CuCo2GaTe4 (I-42m)

This crystal was derived from CuZn2GaTe4 (I-42m) by replacing Zn by Co.

How was it computed?
VASP relaxed the cell in r2SCAN, with PBE PAW potentials (Co, Cu, Ga_d, Te), a 500 eV cutoff, Gaussian smearing of 0.1 eV. That geometry also served for LDA (GPAW). A copy was also relaxed with PBEsol (VASP) and the machine-learned potential MACE-MPA-0.

Computing times, on virtual CPUs of a shared Intel Xeon server
Method | k-points | One run
r2SCAN (VASP) | 9×9×9 | not given
r2SCAN (GPAW) | 9×9×9 | 6.1 min on 8 CPUs
PBEsol (VASP) | 9×9×9 | not given
LDA (GPAW) | 9×9×9 | 3.7 min on 4 CPUs
rSCAN (VASP) | 9×9×9 | not given
TASK (VASP) | 9×9×9 | not given
HSE06 (VASP) | 5×5×5 | not given
MACE-MPA-0 | n/a | under 1 s on 1 CPU
One run is the wall time to compute the 8-atom cell from scratch, at fixed geometry with those k-points, plus any analysis of its bands, orbitals and charges, which differs between methods.

The properties listed below are for a state without spin. A further run found that under PBEsol a magnetic state lies lower, so the missing moment comes from the set-up and isn't that functional's prediction. Bulk CuCo2GaTe4 was computed without spin, since parallel spins gain little or nothing in it. At its relaxed geometry under PBEsol, an antiparallel start keeps its moments and ends about 25 meV per magnetic atom lower, so the moment, gap and stability given are not the ground state's. The density of states is a broadened average over interpolated bands, and can be 20% or more from the value at the Fermi level itself.

Where are the atoms?
data_CuCo2GaTe4
_symmetry_space_group_name_H-M 'I-42m'
_symmetry_Int_Tables_number 121
_cell_length_a 5.86
_cell_length_b 5.86
_cell_length_c 11.485
_cell_angle_alpha 90
_cell_angle_beta 90
_cell_angle_gamma 90
loop_
_atom_site_label
_atom_site_fract_x
_atom_site_fract_y
_atom_site_fract_z
Cu1 0 0 0
Co1 0 0.5 0.25
Ga1 0 0 0.5
Te1 0.2586 0.2586 0.3626

What is known of its stability?
At 0 K, MACE-MPA-0 finds no imaginary vibration in a supercell of 64 atoms.

What does the calculation predict?
Method | Formation energy (eV/atom) | Volume per atom (Å³) | Bulk modulus (GPa) | Density of states at E_F (states/eV per atom)
r2SCAN | −0.007 | 24.65 | n/a | 0.80
PBEsol | 0.012 | 24.10 | n/a | 0.85
MACE-MPA-0 | −0.065 | 26.25 | 43 | n/a
LDA | n/a | n/a | n/a | 0.90

It has no band gap in r2SCAN, and the states at the Fermi level are mainly Co d. Local-orbital vdW-DF-cx in the program SIESTA disagrees on the formation energy, giving 0.211 eV/atom.